Monoclinic Na5Cl4Br from first principles

The starting structure is a calculated one from the Alexandria database (agm006086983).

Method
Structure relaxed by HSE06 in our DFT code. Relaxed separately: r2SCAN (our DFT code) and the machine-learned potential MACE-MPA-0.

Computing times, on virtual CPUs of a shared AMD EPYC server
Method | k-points | One run
HSE06 (our DFT code) | 7×7×7 | 62 s on 8 CPUs
HSE06 (VASP) | 4×4×4 | not given
r2SCAN (our DFT code) | 7×7×7 | 1.7 min on 1 CPU
r2SCAN+D3(BJ) (VASP) | 7×7×7 | not given
TASK (VASP) | 7×7×7 | not given
HISS (our DFT code) | 4×4×4 | 55 s on 2 CPUs
MACE-MPA-0 | n/a | under 1 s on 1 CPU
One run is the wall time to compute the 10-atom cell from scratch, at fixed geometry with those k-points, plus any analysis of its bands, orbitals and charges, which differs between methods. Semilocal runs correct the energies, forces and stresses of HSE06 (VASP) for a coarse k-mesh, and a single run's time leaves them out.

The formation energy's elemental references include the Br2 molecule.

Structure
data_Na5Cl4Br
_symmetry_space_group_name_H-M 'C2/m'
_symmetry_Int_Tables_number 12
_cell_length_a 13.421
_cell_length_b 4.046
_cell_length_c 9.918
_cell_angle_alpha 90
_cell_angle_beta 119.47
_cell_angle_gamma 90
loop_
_atom_site_label
_atom_site_fract_x
_atom_site_fract_y
_atom_site_fract_z
Na1 0 0 0
Na2 0.7969 0 0.1929
Na3 0.6046 0 0.3941
Cl1 0.1999 0 0.297
Cl2 0.4002 0 0.0977
Br1 0 0 0.5

Properties
Property | HSE06 | r2SCAN | MACE-MPA-0
Band gap (eV) | 5.77 | 5.37 | n/a
Formation energy (eV/atom) | −1.900 | −2.052 | −1.867
Volume per atom (Å³) | 23.44 | 22.89 | 24.21
Bulk modulus (GPa) | n/a | n/a | 21
Harmonic-mean electron mass (m_e) | n/a | 0.387 | n/a
Shear modulus (GPa) | n/a | n/a | 14

In HSE06 the gap is direct; the valence edge is mainly Br p; the conduction edge is mainly Na s and Cl s. TASK in the program VASP disagrees on the band gap, giving 7.98 eV.

Stability
At 0 K, PBEsol in our DFT code finds no imaginary vibration at the zone centre.